Relaxed structures: InAlN2

In InAlN2, every N atom was replaced by P, As or Sb. Each began in the structure of InAlN2, and the atoms and the lattice relaxed within its symmetry.

InAlAs2 (P-6m2), unstable to distortion according to a learned potential, relaxed in PBEsol (VASP):
{"group": "P-6m2", "cell": {"a": 4.469, "c": 5.7}, "sites": [["Al", "1b", 0, 0, 0.5], ["As", "1a", 0, 0, 0], ["As", "1d", "1/3", "2/3", 0.5], ["In", "1c", "1/3", "2/3", 0]]}

InAlSb2 (P-6m2), unstable to distortion according to a learned potential, relaxed in PBEsol (VASP):
{"group": "P-6m2", "cell": {"a": 4.858, "c": 6.016}, "sites": [["Al", "1b", 0, 0, 0.5], ["In", "1c", "1/3", "2/3", 0], ["Sb", "1a", 0, 0, 0], ["Sb", "1d", "1/3", "2/3", 0.5]]}
